SnReSe3Te (P3m1)

SnReSe3Te was derived from SnMoSe3Te (P3m1; itself made from Mo2Se3Te by substitution) by replacing Mo by Re.

How was it computed?
Our DFT code relaxed the cell in r2SCAN+rVV10, with our DFT code's soft PAW datasets, plane waves to 500 eV, Gaussian smearing of 0.1 eV. That geometry also served for the hybrid HSE06 (our DFT code). A copy was also relaxed with rVV10 (our DFT code) and LDA (VASP).

Computing times, on virtual CPUs of a shared AMD EPYC server
Method | k-points | One run
r2SCAN+rVV10 (our DFT code) | 12×12×3 | 68 s on 1 CPU
r2SCAN+rVV10 (VASP) | 12×12×3 | not given
rVV10 (our DFT code) | 12×12×3 | 47 s on 1 CPU
LDA (VASP) | 12×12×3 | not given
r2SCAN (GPAW) | 12×12×3 | not given
HSE06 (our DFT code) | 10×10×3 | 63 s on 6 CPUs
One run is the wall time to compute the 6-atom cell from scratch, at fixed geometry with those k-points, plus any analysis of its bands, orbitals and charges, which differs between methods.

A machine-learned potential finds that this structure, once disturbed, distorts and gains at least 111 meV per atom. HSE06 tends to make a metal's bands too wide and its moments too large, so a GGA is often nearer to measurement. The density of states is a broadened average over interpolated bands, and can be 20% or more from the value at the Fermi level itself.

Where are the atoms?
The crystal is trigonal (P3m1). Its primitive cell in extended XYZ format, in Å:
6
Lattice="1.8206 3.1535 0 -3.6413 0 0 0 0 12.6811" pbc="T T T"
Se 0 2.102 11.198
Se 0 2.102 7.738
Se 0 0 4.748
Re 0 2.102 3.298
Sn 0 0 9.459
Te 0 0 1.603

What is known of its stability?
At 0 K, r2SCAN+rVV10 finds a vibration that is very soft or unstable.

What does the calculation predict?
Property | r2SCAN+rVV10 | HSE06 | rVV10 | LDA
Formation energy (eV/atom) | −0.052 | n/a | 0.039 | −0.025
Volume per atom (Å³) | 24.27 | n/a | 25.16 | 22.77
Density of states at E_F (states/eV per atom) | 0.39 | 0.28 | 0.54 | 0.52
Highest phonon at Γ (cm⁻¹) | 258 | n/a | 228 | n/a

It has no band gap in r2SCAN+rVV10. It has none in HSE06 either.